Relaxed structures from a DFT study of B on Y's site in Y3Al5O12 (Ia-3d)

They can include metastable forms and reference structures, such as a clean host or a free molecule. Learned potentials proposed many of the starting structures, and made any amorphous part.

A periodic cell (Al20BO48Y11), relaxed in r2SCAN:
80
Lattice="6.0052 6.0052 -6.0052 6.0052 6.0052 6.0052 6.0052 -6.0052 -6.0052" pbc="T T T"
O 11.378 0.848 -10.459
Al 10.689 0.011 -9.138
Al 9.003 3.016 -8.984
O 13.219 2.59 -8.646
O 9.485 1.183 -8.381
Al 12.012 3.02 -7.495
O 8.381 3.386 -7.167
O 7.787 -0.352 -6.629
O 6.707 -4.227 -6.391
O 11.47 1.77 -6.359
O 12.564 4.251 -6.337
Y 9.046 1.493 -6.062
Al 9.038 -1.457 -6.038
Y 14.986 4.525 -6.011
Al 11.978 6.017 -5.963
Al 17.942 6.044 -5.952
Al 8.956 4.48 -5.884
O 6.565 1.76 -5.705
O 10.305 -0.34 -5.529
O 13.796 6.386 -5.373
O 7.688 5.429 -4.917
O 8.406 -2.524 -4.808
O 14.432 2.694 -4.763
O 9.675 3.294 -4.794
Al 5.924 2.932 -4.576
Y 6.02 -3.02 -4.462
Y 12.022 3.053 -4.478
O 6.354 -0.582 -4.216
O 11.571 5.405 -4.187
O 12.347 0.657 -4.052
O 9.499 7.417 -3.722
O 8.672 1.147 -3.617
O 7.307 3.419 -3.562
O 15.44 4.81 -3.548
O 4.812 2.383 -3.354
B 7.501 4.921 -3.426
O 13.2 8.393 -3.33
Al 10.322 6.058 -3.061
Al 8.967 -2.991 -2.996
Y 4.483 -0.015 -2.993
Al 7.498 -0.038 -2.998
Al 9.046 2.893 -3.037
Al 3.037 3.035 -2.983
Y 13.509 6.009 -2.978
Y 10.5 -0.014 -2.921
O 8.897 4.907 -2.724
O 4.75 -2.372 -2.592
O 10.791 2.49 -2.596
O 13.253 3.63 -2.61
O 6.282 5.253 -2.613
O 8.65 -1.201 -2.353
O 2.67 1.258 -2.371
O 6.358 0.583 -1.775
O 11.511 6.512 -1.796
Y 6.057 2.968 -1.524
Al 12.048 3.017 -1.472
Y 11.967 9.004 -1.51
O 8.411 2.66 -1.249
O 3.69 3.405 -1.204
O 9.617 8.647 -1.2
O 10.177 0.399 -0.687
O 4.095 -0.337 -0.503
O 11.364 4.203 -0.365
O 7.776 6.405 -0.351
Al 9.006 1.532 0.023
Y 8.94 4.562 0.023
Al 11.971 5.985 -0.014
Al 9.016 7.538 0.039
Y 3.009 1.573 0.097
Al 6.11 6.103 0.227
O 5.455 1.814 0.341
O 6.561 4.254 0.333
O 11.345 10.23 0.39
O 10.22 6.383 0.644
O 9.485 2.725 1.223
Al 5.994 3.026 1.508
O 8.583 4.815 2.444
O 4.829 3.725 2.645
Al 7.522 6.048 3.118
O 6.439 5.416 4.359

A periodic cell (Al20BO48Y11, charge +2), relaxed in r2SCAN:
80
Lattice="6.0052 6.0052 -6.0052 6.0052 6.0052 6.0052 6.0052 -6.0052 -6.0052" pbc="T T T"
O 11.885 0.592 -10.048
Al 10.16 0.531 -9.563
Al 9.013 -2.97 -9.012
Al 14.944 3.038 -8.967
Al 8.948 3.005 -8.882
O 13.214 2.677 -8.612
O 9.279 1.228 -8.243
Al 11.975 3.01 -7.47
O 8.347 3.406 -7.157
O 7.728 -0.417 -6.587
O 11.435 1.745 -6.357
O 6.612 -4.262 -6.312
O 12.543 4.225 -6.314
Al 9.035 -1.478 -6.033
Y 8.96 1.468 -5.967
Al 9.065 4.466 -5.961
Y 14.941 4.482 -6.017
Al 6.064 5.934 -6.001
Al 11.978 5.996 -5.977
Al 12.06 0.095 -5.773
O 6.551 1.738 -5.675
O 10.263 -0.355 -5.453
O 13.749 6.378 -5.433
O 7.901 5.572 -5.135
O 8.448 -2.609 -4.81
O 14.392 2.678 -4.756
O 9.649 3.298 -4.797
Al 5.965 2.934 -4.506
Y 11.986 3.018 -4.458
Y 6.123 -2.919 -4.441
O 6.364 -0.606 -4.194
O 11.58 5.408 -4.184
O 12.351 0.63 -4.067
O 15.38 4.961 -3.685
O 9.097 7.1 -3.669
O 8.698 1.143 -3.592
B 8.13 5.867 -3.645
O 4.723 2.386 -3.38
O 13.201 8.427 -3.377
O 7.192 3.244 -3.349
O 6.787 5.983 -3.053
Y 4.492 -0.015 -2.994
Al 7.507 -0.008 -2.986
Al 8.95 2.957 -3.044
Al 10.407 6.037 -3.036
Y 10.501 -0.005 -2.915
Y 13.412 5.949 -2.9
O 8.993 4.944 -2.808
O 4.723 -2.411 -2.602
O 10.742 2.472 -2.583
O 13.22 3.6 -2.574
O 2.636 1.205 -2.367
O 8.668 -1.168 -2.334
O 6.359 0.604 -1.777
O 11.504 6.556 -1.778
Y 6.036 2.887 -1.541
Y 11.965 8.985 -1.482
Al 11.98 2.983 -1.44
O 3.662 3.428 -1.26
O 9.59 8.612 -1.205
O 8.475 2.693 -1.131
O 4.182 -0.357 -0.597
O 10.274 0.324 -0.512
O 7.749 6.368 -0.38
O 11.291 4.187 -0.328
Y 3.004 1.547 -0.05
Al 8.999 1.448 -0.022
Y 8.89 4.578 0.044
Al 11.946 5.985 0.022
Al 8.985 7.522 0.047
O 6.504 4.244 0.298
O 5.348 1.77 0.397
O 11.454 10.224 0.408
O 10.189 6.365 0.648
O 9.766 2.112 1.448
Al 5.959 3.013 1.491
O 8.606 4.731 2.36
O 4.741 3.558 2.651
Al 7.53 5.982 3.061
O 6.438 5.367 4.292

A periodic cell (Al20BO48Y11, charge +4), relaxed in r2SCAN:
80
Lattice="6.0052 6.0052 -6.0052 6.0052 6.0052 6.0052 6.0052 -6.0052 -6.0052" pbc="T T T"
O 12.085 0.486 -9.587
Al 10.198 0.477 -9.511
Al 8.954 2.987 -8.892
O 13.205 2.725 -8.581
O 9.273 1.208 -8.242
Al 11.916 3.046 -7.472
O 8.348 3.373 -7.189
O 7.717 -0.426 -6.57
O 11.442 1.704 -6.427
O 6.521 -4.248 -6.324
O 12.525 4.231 -6.324
Al 8.999 -1.518 -6.025
Y 8.901 1.493 -5.967
Al 8.995 4.499 -5.989
Y 14.948 4.498 -6.028
Al 11.964 6.006 -5.976
Al 11.926 0.06 -5.834
O 6.543 1.779 -5.654
O 7.749 5.647 -5.587
O 10.195 -0.356 -5.417
O 13.755 6.361 -5.424
O 8.448 -2.701 -4.805
O 14.388 2.645 -4.801
O 9.599 3.378 -4.766
Y 6.131 -2.885 -4.475
Al 5.949 3.016 -4.545
Y 11.99 3.019 -4.485
O 6.348 -0.601 -4.213
O 12.423 0.637 -4.232
O 11.556 5.416 -4.184
O 15.417 4.927 -3.698
O 8.593 1.241 -3.581
O 4.758 2.404 -3.4
O 7.212 3.456 -3.373
O 13.237 8.444 -3.448
O 8.974 7.035 -3.198
Al 8.969 -2.957 -2.958
Y 4.484 -0.029 -2.991
Al 7.469 0.01 -2.991
Y 10.469 0.001 -3.006
Al 8.995 2.996 -3
Al 15.019 3.025 -3.027
Al 10.447 5.997 -2.984
Y 13.434 5.945 -2.93
O 6.722 5.657 -2.738
O 4.714 -2.412 -2.644
O 10.754 2.446 -2.626
O 13.216 3.601 -2.608
O 8.644 -1.163 -2.401
O 2.62 1.195 -2.409
O 9.14 4.9 -2.342
B 8.238 6.096 -2.348
O 6.34 0.615 -1.78
O 11.566 6.595 -1.777
Y 5.98 2.857 -1.521
Al 11.966 2.996 -1.471
Y 11.986 8.99 -1.545
O 3.646 3.418 -1.272
O 9.649 8.703 -1.207
O 8.462 2.649 -1.114
O 7.924 6.428 -0.917
O 4.197 -0.374 -0.613
O 10.264 0.296 -0.643
O 11.287 4.195 -0.34
Y 2.922 1.469 -0.088
Al 9.029 1.398 -0.033
Y 8.971 4.505 0.034
Al 11.955 6.006 0.011
Al 9.058 7.572 -0.015
O 6.514 4.313 0.222
O 5.33 1.782 0.39
O 11.433 10.289 0.368
O 10.156 6.364 0.615
O 9.909 1.983 1.431
Al 5.974 3.035 1.452
O 8.634 4.711 2.306
O 4.737 3.541 2.599
Al 7.542 5.972 2.946
O 6.36 5.329 4.065
Al 6.091 5.913 5.751

A periodic cell (Al20BO48Y11, charge -2), relaxed in r2SCAN:
80
Lattice="6.0052 6.0052 -6.0052 6.0052 6.0052 6.0052 6.0052 -6.0052 -6.0052" pbc="T T T"
O 11.393 0.623 -10.362
Al 10.573 -0.039 -9.001
Al 9.039 2.969 -9.037
O 13.363 2.358 -8.572
O 9.386 1.184 -8.415
Al 12.031 2.98 -7.503
O 8.45 3.31 -7.257
O 7.803 -0.38 -6.612
O 6.57 -4.234 -6.484
O 11.414 1.781 -6.392
O 12.618 4.206 -6.379
Al 9.021 4.471 -6.053
Al 9.048 -1.494 -6.007
Al 6.008 -0.019 -5.996
Y 9.025 1.48 -6.015
Al 5.998 5.977 -5.978
Y 15.049 4.53 -5.926
O 6.613 1.776 -5.668
O 7.751 5.539 -5.644
O 10.243 -0.359 -5.379
O 13.789 6.366 -5.378
O 14.407 2.654 -4.78
O 9.626 3.357 -4.822
O 8.507 -2.535 -4.701
Y 6.015 -3.156 -4.552
Al 5.996 2.968 -4.502
Y 11.999 2.989 -4.516
O 6.383 -0.58 -4.207
O 12.361 0.624 -4.196
O 11.57 5.438 -4.22
O 8.663 1.191 -3.639
O 15.366 4.766 -3.569
B 7.832 7.444 -3.593
O 4.755 2.379 -3.378
O 7.212 3.41 -3.375
O 9.238 7.24 -3.425
O 13.235 8.376 -3.371
Y 4.496 -0.001 -3.004
Al 7.506 0.032 -3.001
Y 10.528 0.066 -2.995
Al 8.964 3.024 -3.01
Al 14.993 2.988 -2.984
Al 10.418 5.943 -2.952
Y 13.505 6.005 -3.001
Al 9.143 -2.806 -2.92
O 4.852 -2.454 -2.658
O 10.781 2.379 -2.667
O 13.185 3.627 -2.664
O 2.603 1.205 -2.418
O 8.639 -1.166 -2.345
O 9.454 4.675 -2.327
O 6.369 0.594 -1.779
O 11.61 6.594 -1.799
O 5.542 5.323 -1.712
Al 11.969 3.023 -1.538
Y 6.009 3.078 -1.534
Y 12.071 9.028 -1.487
O 8.382 2.59 -1.208
O 3.533 3.327 -1.2
O 9.643 8.692 -1.176
O 10.195 0.36 -0.668
O 4.223 -0.383 -0.628
O 7.796 6.393 -0.438
O 11.441 4.202 -0.348
Y 8.978 4.531 -0.087
Al 5.971 0.02 -0.001
Y 2.844 1.46 0.04
Al 9.012 1.491 0.009
Al 6.036 5.99 -0.044
Al 9.019 7.518 0.021
O 5.372 1.788 0.389
O 6.628 4.202 0.396
O 11.376 10.187 0.378
O 10.248 6.384 0.6
O 9.575 2.666 1.19
Al 6.029 2.979 1.496
O 8.654 4.775 2.439
O 4.846 3.601 2.656
Al 7.494 5.983 3
O 6.334 5.349 4.177

A periodic cell (Al20BO48Y11, charge -1, atomic moments summing to 0.6 μB), relaxed in r2SCAN:
80
Lattice="6.0052 6.0052 -6.0052 6.0052 6.0052 6.0052 6.0052 -6.0052 -6.0052" pbc="T T T"
O 11.505 0.701 -10.342
Al 10.598 0 -9.033
O 13.29 2.382 -8.492
O 9.386 1.209 -8.441
Al 11.973 3.026 -7.473
O 8.431 3.336 -7.243
O 7.795 -0.393 -6.605
O 6.614 -4.207 -6.433
O 11.388 1.774 -6.387
O 12.588 4.23 -6.348
Al 11.927 -0.029 -6.07
Al 8.998 -1.54 -5.999
Al 6.011 -0.019 -6.012
Y 8.994 1.48 -6.018
Al 9.006 4.494 -6.029
Y 15.042 4.545 -5.963
Al 6.018 6.005 -5.98
O 6.593 1.777 -5.678
O 7.786 5.636 -5.607
O 10.196 -0.406 -5.358
O 13.784 6.384 -5.388
O 8.427 -2.705 -4.757
O 14.398 2.641 -4.807
O 9.632 3.362 -4.822
Y 6.005 -3.111 -4.509
Al 6.012 2.992 -4.52
Y 11.989 2.998 -4.502
O 12.429 0.586 -4.317
O 6.379 -0.58 -4.224
O 11.555 5.487 -4.226
O 8.669 1.191 -3.646
O 15.386 4.797 -3.621
O 4.758 2.395 -3.409
O 7.233 3.414 -3.389
O 13.229 8.412 -3.397
O 9.127 7.16 -3.161
Al 9.063 -2.917 -2.974
Y 4.503 0.001 -3.025
Al 7.507 0.031 -3.013
Y 10.516 0.016 -3.021
Al 8.982 2.998 -3.021
Al 15.003 3.019 -3.02
Y 13.508 6.021 -3.017
Al 10.422 5.935 -2.927
O 4.824 -2.417 -2.66
O 10.826 2.314 -2.667
O 13.189 3.643 -2.675
O 8.633 -1.199 -2.418
O 2.608 1.217 -2.435
B 7.826 6.965 -2.403
O 9.539 4.6 -2.303
O 6.368 0.596 -1.794
O 11.628 6.586 -1.785
O 5.482 5.314 -1.703
Y 6.023 3.088 -1.574
Al 11.987 3.015 -1.531
Y 12.042 9.036 -1.514
O 8.382 2.582 -1.218
O 3.527 3.336 -1.231
O 9.694 8.758 -1.173
O 7.903 6.579 -0.927
O 10.206 0.363 -0.652
O 4.224 -0.379 -0.646
O 11.442 4.187 -0.327
Y 2.929 1.448 -0.079
Y 9.01 4.5 -0.115
Al 5.977 0.033 -0.005
Al 9.013 1.495 0.001
Al 9.088 7.579 -0.013
O 5.364 1.822 0.347
O 6.67 4.257 0.351
O 11.421 10.23 0.371
O 10.198 6.364 0.585
O 9.588 2.681 1.173
Al 6.031 3.015 1.459
O 8.659 4.784 2.407
O 4.799 3.566 2.601
Al 9.02 2.992 2.973
Al 7.504 5.988 2.961
O 6.343 5.383 4.147

A periodic cell (Al20BO48Y11, charge +1, atomic moments summing to 0.9 μB), relaxed in r2SCAN:
80
Lattice="6.0052 6.0052 -6.0052 6.0052 6.0052 6.0052 6.0052 -6.0052 -6.0052" pbc="T T T"
O 11.427 0.81 -10.388
Al 10.592 -0.006 -9.078
Al 9.011 3.01 -8.978
O 13.226 2.613 -8.648
O 9.461 1.177 -8.373
Al 12.017 3.017 -7.492
O 8.385 3.385 -7.176
O 7.778 -0.351 -6.635
O 11.466 1.764 -6.364
O 6.679 -4.238 -6.346
O 12.566 4.244 -6.33
Al 9.034 -1.455 -6.047
Y 9.029 1.495 -6.039
Y 14.972 4.506 -6.003
Al 11.975 6.003 -5.957
Al 17.981 6.006 -5.996
Al 8.986 4.472 -5.91
Al 12.11 0.102 -5.773
O 6.568 1.762 -5.696
O 10.296 -0.339 -5.522
O 13.784 6.381 -5.378
O 7.71 5.437 -4.949
O 8.406 -2.512 -4.808
O 14.424 2.677 -4.758
O 9.666 3.298 -4.788
Al 5.919 2.935 -4.576
Y 12.017 3.048 -4.472
Y 6.076 -2.911 -4.449
O 6.359 -0.581 -4.212
O 11.561 5.399 -4.183
O 12.349 0.65 -4.058
O 9.496 7.425 -3.724
O 8.659 1.161 -3.606
O 7.29 3.456 -3.552
O 15.414 4.802 -3.559
B 7.526 4.938 -3.479
O 4.81 2.385 -3.352
O 13.216 8.398 -3.358
Al 10.316 6.069 -3.062
Al 8.981 -2.989 -2.99
Y 4.485 -0.015 -2.981
Al 7.499 -0.032 -2.987
Al 9.045 2.902 -3.033
Al 3.018 3.016 -2.979
Y 13.458 6.001 -2.978
Y 10.502 -0.009 -2.924
O 6.293 5.41 -2.758
O 8.892 4.913 -2.739
O 4.752 -2.372 -2.591
O 10.782 2.469 -2.58
O 13.241 3.613 -2.596
O 2.664 1.243 -2.372
O 8.664 -1.179 -2.333
O 6.359 0.586 -1.768
O 11.508 6.538 -1.799
Y 6.047 2.9 -1.508
Al 12.036 3.002 -1.456
Y 11.97 8.992 -1.527
O 8.406 2.657 -1.237
O 3.699 3.418 -1.218
O 9.621 8.646 -1.196
O 10.215 0.403 -0.593
O 4.112 -0.336 -0.517
O 11.356 4.219 -0.376
O 7.776 6.387 -0.36
Al 8.982 1.525 0.019
Y 8.94 4.557 0.032
Al 11.964 5.997 -0.021
Al 9.011 7.531 0.036
Y 3.017 1.57 0.115
O 5.449 1.806 0.35
O 6.544 4.248 0.3
O 11.367 10.239 0.384
O 10.218 6.38 0.644
O 9.58 2.647 1.239
Al 5.991 3.034 1.503
O 8.59 4.792 2.413
O 4.831 3.732 2.643
Al 7.528 6.032 3.093
O 6.444 5.413 4.338

A periodic cell (Al20BO48Y11, charge +3, atomic moments summing to 0.9 μB), relaxed in r2SCAN:
80
Lattice="6.0052 6.0052 -6.0052 6.0052 6.0052 6.0052 6.0052 -6.0052 -6.0052" pbc="T T T"
O 11.883 0.51 -10.017
Al 10.127 0.528 -9.569
Al 9.01 -2.968 -9.008
Al 14.95 3.037 -8.97
Al 8.942 3.007 -8.879
O 13.218 2.609 -8.6
O 9.268 1.23 -8.243
Al 11.966 2.996 -7.463
O 8.344 3.41 -7.158
O 7.721 -0.412 -6.574
O 11.421 1.733 -6.359
O 6.596 -4.274 -6.294
O 12.543 4.219 -6.323
Al 9.024 -1.476 -6.012
Y 8.954 1.472 -5.973
Al 9.077 4.46 -5.964
Y 14.926 4.484 -6.017
Al 6.05 5.933 -6.049
Al 11.977 5.995 -5.975
Al 12.05 0.093 -5.766
O 6.549 1.748 -5.658
O 10.24 -0.345 -5.408
O 13.749 6.384 -5.446
O 7.912 5.564 -5.131
O 8.431 -2.62 -4.802
O 14.396 2.676 -4.753
O 9.653 3.292 -4.794
Al 5.932 2.946 -4.525
Y 11.997 3.012 -4.454
Y 6.115 -2.901 -4.447
O 6.348 -0.612 -4.193
O 11.591 5.404 -4.183
O 12.346 0.638 -4.07
O 15.374 4.951 -3.687
B 8.197 5.863 -3.68
O 9.103 7.085 -3.672
O 8.624 1.197 -3.562
O 4.74 2.397 -3.362
O 7.196 3.34 -3.375
O 13.203 8.431 -3.379
O 6.794 5.977 -3.059
Y 4.483 -0.015 -2.99
Al 7.477 -0.007 -2.98
Al 8.987 2.983 -3.03
Al 10.433 6.04 -3.032
Y 10.493 -0.002 -2.933
Y 13.413 5.936 -2.887
O 9.017 4.943 -2.822
O 4.731 -2.42 -2.607
O 10.745 2.456 -2.582
O 13.221 3.595 -2.563
O 8.634 -1.178 -2.362
O 2.634 1.207 -2.364
O 6.343 0.617 -1.774
O 11.511 6.567 -1.769
Y 6.01 2.875 -1.501
Y 11.964 8.982 -1.495
Al 11.979 2.976 -1.437
O 3.664 3.439 -1.247
O 9.582 8.616 -1.21
O 8.463 2.71 -1.142
O 4.184 -0.357 -0.598
O 10.263 0.32 -0.536
O 7.738 6.365 -0.397
O 11.287 4.184 -0.328
Y 3 1.551 -0.059
Al 8.997 1.453 -0.039
Al 11.937 5.991 0.028
Al 8.975 7.521 0.04
Y 8.882 4.584 0.06
O 6.483 4.246 0.298
O 5.339 1.771 0.405
O 11.448 10.241 0.4
O 10.181 6.37 0.648
O 9.788 2.092 1.439
Al 5.955 3.014 1.5
O 8.608 4.732 2.362
O 4.733 3.556 2.653
Al 7.526 5.987 3.051
O 6.426 5.361 4.268

A periodic cell (Al20BO48Y11), relaxed in r2SCAN:
80
Lattice="6.0052 6.0052 -6.0052 6.0052 6.0052 6.0052 6.0052 -6.0052 -6.0052" pbc="T T T"
O 11.593 0.668 -10.291
Al 10.604 -0.017 -9.026
O 13.257 2.307 -8.484
O 9.394 1.187 -8.435
Al 11.934 2.996 -7.448
O 8.433 3.318 -7.241
O 7.782 -0.415 -6.612
O 6.621 -4.229 -6.433
O 11.383 1.733 -6.369
O 12.591 4.197 -6.356
Al 8.973 -1.564 -6.001
Al 11.85 -0.078 -6.024
Al 6.013 -0.043 -6.014
Y 8.971 1.465 -6.008
Al 9.013 4.473 -6.024
Y 15.036 4.535 -5.955
Al 6.035 5.98 -5.965
O 6.585 1.755 -5.679
O 7.803 5.62 -5.583
O 13.777 6.357 -5.389
O 10.165 -0.438 -5.345
O 8.429 -2.741 -4.751
O 14.407 2.621 -4.806
O 9.635 3.34 -4.817
Y 5.99 -3.126 -4.536
Al 6.014 2.976 -4.522
Y 11.988 2.98 -4.5
O 12.419 0.555 -4.313
O 6.385 -0.615 -4.227
O 11.55 5.458 -4.228
O 8.666 1.18 -3.641
O 15.4 4.782 -3.621
O 4.758 2.375 -3.415
O 7.231 3.409 -3.39
O 13.241 8.387 -3.401
O 9.081 7.109 -3.152
Al 9.112 -2.856 -3.023
Y 4.51 -0.026 -3.019
Al 7.502 0.02 -3.019
Y 10.523 0.031 -2.99
Al 8.976 2.98 -3.019
Al 15.009 3.005 -3.019
Y 13.514 6.004 -3.016
Al 15.03 8.97 -3.029
Al 10.436 5.883 -2.922
O 4.833 -2.45 -2.668
O 10.824 2.306 -2.661
O 13.196 3.622 -2.676
O 8.631 -1.212 -2.421
O 2.612 1.195 -2.443
O 9.503 4.59 -2.3
B 8.035 7.174 -2.222
O 6.368 0.58 -1.796
O 11.61 6.573 -1.787
O 5.547 5.335 -1.711
Y 6.027 3.065 -1.573
Al 11.996 2.993 -1.531
Y 12.07 9.025 -1.516
O 8.377 2.56 -1.211
O 3.538 3.334 -1.235
O 9.669 8.729 -1.201
O 7.976 6.577 -0.968
O 4.228 -0.405 -0.656
O 10.216 0.343 -0.624
O 11.431 4.166 -0.337
Y 2.933 1.422 -0.126
Y 9.016 4.458 -0.099
Al 5.976 0.01 -0.01
Al 9.005 1.468 0.002
Al 9.148 7.572 0.032
O 6.662 4.244 0.349
O 5.357 1.797 0.351
O 11.416 10.206 0.364
O 10.208 6.327 0.599
O 9.602 2.643 1.175
Al 6.046 2.985 1.452
O 8.664 4.755 2.397
O 4.824 3.552 2.597
Al 7.509 5.958 2.958
O 6.354 5.365 4.157

A periodic cell (Al20BO48Y11, charge +1, atomic moments summing to 0.9 μB), relaxed in r2SCAN:
80
Lattice="6.0052 6.0052 -6.0052 6.0052 6.0052 6.0052 6.0052 -6.0052 -6.0052" pbc="T T T"
O 11.586 0.655 -10.288
Al 10.568 -0.026 -9.023
O 13.252 2.302 -8.494
O 9.392 1.184 -8.429
Al 11.934 2.995 -7.453
O 8.432 3.321 -7.237
O 7.78 -0.413 -6.613
O 6.617 -4.229 -6.414
O 11.392 1.726 -6.376
O 12.583 4.197 -6.357
Al 8.975 -1.559 -6.006
Al 11.87 -0.069 -6.021
Y 8.973 1.462 -6.01
Al 9.014 4.463 -6.012
Y 15.02 4.528 -5.965
Al 6.02 5.979 -5.999
O 6.587 1.758 -5.673
O 7.779 5.607 -5.559
O 10.177 -0.433 -5.369
O 13.774 6.356 -5.39
O 8.433 -2.73 -4.751
O 14.412 2.618 -4.808
O 9.641 3.333 -4.811
Y 6.007 -3.064 -4.54
Al 6.002 2.981 -4.532
Y 11.999 2.977 -4.496
O 12.423 0.554 -4.312
O 6.386 -0.625 -4.226
O 11.546 5.453 -4.225
O 8.654 1.186 -3.633
O 15.391 4.78 -3.625
O 4.772 2.382 -3.408
O 7.254 3.416 -3.401
O 13.241 8.388 -3.4
O 9.074 7.101 -3.167
Al 9.114 -2.849 -3.022
Y 4.505 -0.025 -3.02
Al 7.496 0.015 -3.012
Y 10.529 0.028 -3.001
Al 9.009 2.967 -3.011
Al 15.009 3.003 -3.021
Y 13.5 5.998 -3.018
Al 15.028 8.97 -3.026
Al 10.434 5.892 -2.924
O 4.83 -2.446 -2.667
O 10.821 2.305 -2.656
O 13.201 3.614 -2.673
O 8.633 -1.206 -2.417
O 2.616 1.197 -2.435
O 9.498 4.59 -2.302
B 8.037 7.177 -2.229
O 6.36 0.582 -1.792
O 11.605 6.582 -1.788
O 5.566 5.324 -1.742
Y 6.024 3.02 -1.552
Al 12.002 2.987 -1.53
Y 12.067 9.018 -1.517
O 8.377 2.564 -1.211
O 3.555 3.341 -1.236
O 9.661 8.72 -1.211
O 7.972 6.568 -0.977
O 4.21 -0.399 -0.64
O 10.22 0.345 -0.608
O 11.428 4.174 -0.352
Y 2.936 1.441 -0.123
Y 9.02 4.456 -0.077
Al 5.972 0.006 -0.001
Al 8.999 1.468 0.003
Al 12.017 5.969 -0.012
Al 9.148 7.567 0.028
O 6.662 4.245 0.337
O 5.354 1.797 0.361
O 11.41 10.212 0.363
O 10.211 6.327 0.602
O 9.622 2.625 1.184
Al 6.048 2.993 1.456
O 8.662 4.753 2.39
O 4.826 3.568 2.598
Al 7.515 5.964 2.956
O 6.361 5.377 4.163

A periodic cell (Al40BO96Y23), relaxed in r2SCAN:
160
Lattice="0 0 -12.0104 0 12.0104 0 12.0104 0 0" pbc="T T T"
Al 5.972 0.005 -11.99
Al 9.001 1.498 -12.004
Al 3.004 4.475 -11.986
Y 9.008 4.508 -12.009
Al -0.001 5.997 -12.008
Al 6.004 5.998 -12.005
Y 2.995 7.498 -12.002
Y 9.016 10.518 -11.991
Al 0.011 12.004 -11.964
O 0.591 7.776 -11.674
O 11.394 10.218 -11.65
O 5.333 1.786 -11.602
O 6.619 4.202 -11.64
O 1.783 11.646 -11.584
O 7.767 0.381 -11.392
O 4.222 5.607 -11.392
O 10.218 6.375 -11.408
O 9.589 2.651 -10.799
O 8.388 8.644 -10.799
O 3.627 9.371 -10.807
O 2.438 3.302 -10.742
Y 11.976 2.916 -10.535
Al 6.03 2.985 -10.513
Y 5.984 9.009 -10.503
Al 12.006 8.991 -10.527
O 11.578 0.7 -10.287
O 0.378 5.396 -10.228
O 6.384 6.595 -10.223
O 5.551 11.466 -10.201
O 8.654 4.788 -9.595
O 2.673 7.196 -9.639
O 9.389 10.818 -9.612
O 7.228 2.398 -9.363
O 4.823 3.587 -9.378
O 10.764 8.407 -9.394
O 1.222 9.424 -9.397
O 3.077 1.133 -9.154
Y 7.512 0.012 -9.01
Al 10.599 0.013 -9.016
Al 9.019 2.991 -9.008
Al 3.103 3.182 -9.012
Al 1.495 6.043 -9.025
Al 7.519 6.004 -9.002
Y 10.518 6.04 -9.02
Y 4.526 6.067 -8.995
Al 2.97 9.015 -9.015
Al 9.002 9.029 -9.013
Al 4.43 11.91 -8.905
O 10.828 3.589 -8.654
O 7.199 9.641 -8.651
O 4.812 8.344 -8.636
O 1.243 2.327 -8.477
O 9.392 1.219 -8.401
O 2.626 4.822 -8.406
O 8.632 7.229 -8.401
O 3.479 10.629 -8.289
B 2.033 1.198 -8.223
O 5.593 0.62 -7.771
O 6.384 5.399 -7.783
O 0.367 6.599 -7.799
O 11.56 11.39 -7.704
Y 0.023 9.113 -7.57
Y 6.051 3.035 -7.489
Al 6.001 9.01 -7.507
Al 11.935 3.025 -7.443
O 3.661 2.748 -7.193
O 8.418 3.381 -7.212
O 2.371 8.599 -7.201
O 9.566 9.381 -7.22
O 1.988 0.606 -6.971
O 10.229 5.641 -6.614
O 4.221 6.381 -6.589
O 7.773 11.661 -6.614
O 11.381 1.778 -6.351
O 0.604 4.221 -6.363
O 6.61 7.795 -6.373
O 5.434 10.222 -6.348
Y 3.014 10.485 -6.085
Y 8.975 1.508 -5.996
Al 3.148 1.592 -5.959
Al 9.013 4.522 -5.996
Y 3.012 4.556 -5.956
Al 0 6.042 -6.016
Al 6.017 6.02 -5.991
Al 2.999 7.512 -5.988
Y 9.022 7.523 -6.013
Al 8.963 10.506 -6.01
Al 6.008 12.008 -5.998
Al 11.836 11.972 -6.005
O 11.421 7.836 -5.666
O 6.597 1.803 -5.63
O 5.416 4.237 -5.612
O 0.649 10.3 -5.637
O 4.206 0.353 -5.381
O 7.798 5.646 -5.391
O 1.787 6.379 -5.383
O 10.148 11.637 -5.344
O 2.409 2.644 -4.787
O 9.611 3.38 -4.788
O 3.616 8.661 -4.801
O 8.38 9.377 -4.784
Al 6.012 3.02 -4.486
Y 12.003 3.014 -4.49
Al 0.015 9.043 -4.53
Y 6.01 9.007 -4.494
O 0.395 0.602 -4.29
O 11.637 5.417 -4.23
O 5.64 6.618 -4.203
O 6.372 11.427 -4.203
O 8.62 1.236 -3.597
O 3.373 4.793 -3.603
O 9.375 7.229 -3.608
O 2.639 10.795 -3.602
O 4.784 2.403 -3.376
O 7.218 3.619 -3.353
O 1.215 8.414 -3.394
O 10.793 9.619 -3.393
Al 7.5 0.017 -2.983
Y 10.494 0.004 -2.982
Al 3.001 3.012 -2.995
Al 9.001 3.01 -2.994
Y 1.494 6.019 -2.999
Al 4.506 6.008 -2.991
Y 7.509 6.016 -2.989
Al 10.508 6.014 -3.01
Al 3.001 9.012 -3.007
Al 9.007 9.016 -3.002
Al 1.486 11.997 -3.03
Y 4.499 11.986 -2.985
O 10.795 2.403 -2.645
O 1.207 3.621 -2.647
O 7.222 8.407 -2.616
O 4.793 9.61 -2.628
O 2.615 1.217 -2.421
O 9.381 4.795 -2.399
O 3.366 7.217 -2.407
O 8.631 10.804 -2.394
O 6.365 0.624 -1.767
O 5.631 5.39 -1.778
O 11.645 6.593 -1.792
O 0.332 11.408 -1.833
Y 5.996 2.993 -1.491
Al 11.999 3.023 -1.514
Y 0.002 9.022 -1.512
Al 6.003 9.009 -1.487
O 8.4 2.636 -1.21
O 3.583 3.362 -1.216
O 9.613 8.645 -1.216
O 2.401 9.348 -1.225
O 10.206 0.372 -0.624
O 1.789 5.601 -0.589
O 7.79 6.373 -0.603
O 4.217 11.635 -0.625
O 0.611 1.81 -0.41
O 11.391 4.203 -0.353
O 5.4 7.78 -0.366
O 6.587 10.232 -0.348
Y 2.915 1.443 -0.09
Al 9.004 7.514 0
Al 2.994 10.493 -0.009
